Relaxed structures: LaTiNO2

In LaTiNO2, every La atom was replaced by Sc, Y or Lu. Each began in the structure of LaTiNO2, and the atoms and the lattice relaxed within its symmetry.

LaTiNO2 (I212121), relaxed in rVV10 (VASP):
{"group": "I2_12_12_1", "cell": {"a": 5.667, "b": 5.691, "c": 7.867}, "sites": [["La", "4b", 0.25, 0.4927, 0], ["N", "4c", 0, 0.25, 0.2141], ["O", "4b", 0.25, 0.0762, 0.5], ["O", "4c", 0, 0.25, 0.7965], ["Ti", "4a", 0.2301, 0, 0.25]]}

LaTiNO2 (I212121), relaxed in r2SCAN+D3(BJ) (our DFT code):
{"group": "I2_12_12_1", "cell": {"a": 5.593, "b": 5.613, "c": 7.751}, "sites": [["La", "4b", 0.25, 0.4933, 0], ["N", "4c", 0, 0.25, 0.215], ["O", "4b", 0.25, 0.0723, 0.5], ["O", "4c", 0, 0.25, 0.7931], ["Ti", "4a", 0.2306, 0, 0.25]]}

ScTiNO2 (I212121), unstable to distortion according to a learned potential, relaxed in r2SCAN (our DFT code):
{"group": "I2_12_12_1", "cell": {"a": 5.21, "b": 5.421, "c": 7.611}, "sites": [["N", "4c", 0, 0.25, 0.9239], ["O", "4a", 0.1046, 0.5, 0.25], ["O", "4c", 0, 0.25, 0.5784], ["Sc", "4a", 0.2066, 0, 0.75], ["Ti", "4b", 0.25, 0.4816, 0]]}

ScTiNO2 (I212121), unstable to distortion according to a learned potential, relaxed in rVV10 (VASP):
{"group": "I2_12_12_1", "cell": {"a": 5.262, "b": 5.486, "c": 7.703}, "sites": [["N", "4c", 0, 0.25, 0.9235], ["O", "4a", 0.1026, 0.5, 0.25], ["O", "4c", 0, 0.25, 0.5792], ["Sc", "4a", 0.206, 0, 0.75], ["Ti", "4b", 0.25, 0.4816, 0]]}

ScTiNO2 (I212121), unstable to distortion according to a learned potential, relaxed in r2SCAN+D3(BJ) (our DFT code):
{"group": "I2_12_12_1", "cell": {"a": 5.2, "b": 5.4, "c": 7.577}, "sites": [["N", "4c", 0, 0.25, 0.9237], ["O", "4a", 0.105, 0.5, 0.25], ["O", "4c", 0, 0.25, 0.5779], ["Sc", "4a", 0.2073, 0, 0.75], ["Ti", "4b", 0.25, 0.4819, 0]]}

YTiNO2 (I212121), relaxed in rVV10 (VASP):
{"group": "I2_12_12_1", "cell": {"a": 5.514, "b": 5.546, "c": 7.754}, "sites": [["N", "4c", 0, 0.25, 0.4432], ["O", "4a", 0.1379, 0.5, 0.75], ["O", "4c", 0, 0.25, 0.0661], ["Ti", "4b", 0.25, 0.4803, 0.5], ["Y", "4a", 0.2265, 0, 0.25]]}

YTiNO2 (I212121), relaxed in r2SCAN+D3(BJ) (our DFT code):
{"group": "I2_12_12_1", "cell": {"a": 5.448, "b": 5.467, "c": 7.63}, "sites": [["N", "4c", 0, 0.25, 0.444], ["O", "4a", 0.1408, 0.5, 0.75], ["O", "4c", 0, 0.25, 0.0639], ["Ti", "4b", 0.25, 0.4806, 0.5], ["Y", "4a", 0.2278, 0, 0.25]]}

LuTiNO2 (I212121), unstable to distortion according to a learned potential, relaxed in r2SCAN (our DFT code):
{"group": "I2_12_12_1", "cell": {"a": 5.38, "b": 5.464, "c": 7.646}, "sites": [["Lu", "4a", 0.219, 0.5, 0.25], ["N", "4c", 0, 0.25, 0.0633], ["O", "4a", 0.1281, 0, 0.75], ["O", "4c", 0, 0.25, 0.4298], ["Ti", "4b", 0.25, 0.02, 0]]}

LuTiNO2 (I212121), unstable to distortion according to a learned potential, relaxed in rVV10 (VASP):
{"group": "I2_12_12_1", "cell": {"a": 5.447, "b": 5.53, "c": 7.742}, "sites": [["Lu", "4a", 0.2193, 0.5, 0.25], ["N", "4c", 0, 0.25, 0.0631], ["O", "4a", 0.1278, 0, 0.75], ["O", "4c", 0, 0.25, 0.4296], ["Ti", "4b", 0.25, 0.02, 0]]}

LuTiNO2 (I212121), unstable to distortion according to a learned potential, relaxed in r2SCAN+D3(BJ) (our DFT code):
{"group": "I2_12_12_1", "cell": {"a": 5.369, "b": 5.444, "c": 7.615}, "sites": [["Lu", "4a", 0.2197, 0.5, 0.25], ["N", "4c", 0, 0.25, 0.0635], ["O", "4a", 0.1284, 0, 0.75], ["O", "4c", 0, 0.25, 0.4303], ["Ti", "4b", 0.25, 0.0197, 0]]}

LuTiNO2 (I212121), held on the lattice of LaTiNO2, relaxed in r2SCAN (our DFT code):
{"group": "I2_12_12_1", "cell": {"a": 5.614, "b": 5.629, "c": 7.779}, "sites": [["Lu", "4b", 0.25, 0.4636, 0], ["N", "4c", 0, 0.25, 0.1894], ["O", "4b", 0.25, 0.1236, 0.5], ["O", "4c", 0, 0.25, 0.8252], ["Ti", "4a", 0.2257, 0, 0.25]]}

LuTiNO2 (I212121), held on the lattice of LaTiNO2, relaxed in rVV10 (VASP):
{"group": "I2_12_12_1", "cell": {"a": 5.667, "b": 5.691, "c": 7.868}, "sites": [["Lu", "4b", 0.25, 0.465, 0], ["N", "4c", 0, 0.25, 0.1896], ["O", "4b", 0.25, 0.1247, 0.5], ["O", "4c", 0, 0.25, 0.8253], ["Ti", "4a", 0.2258, 0, 0.25]]}

LuTiNO2 (I212121), held on the lattice of LaTiNO2, relaxed in r2SCAN+D3(BJ) (our DFT code):
{"group": "I2_12_12_1", "cell": {"a": 5.593, "b": 5.613, "c": 7.751}, "sites": [["Lu", "4b", 0.25, 0.4645, 0], ["N", "4c", 0, 0.25, 0.1892], ["O", "4b", 0.25, 0.1235, 0.5], ["O", "4c", 0, 0.25, 0.8244], ["Ti", "4a", 0.2262, 0, 0.25]]}
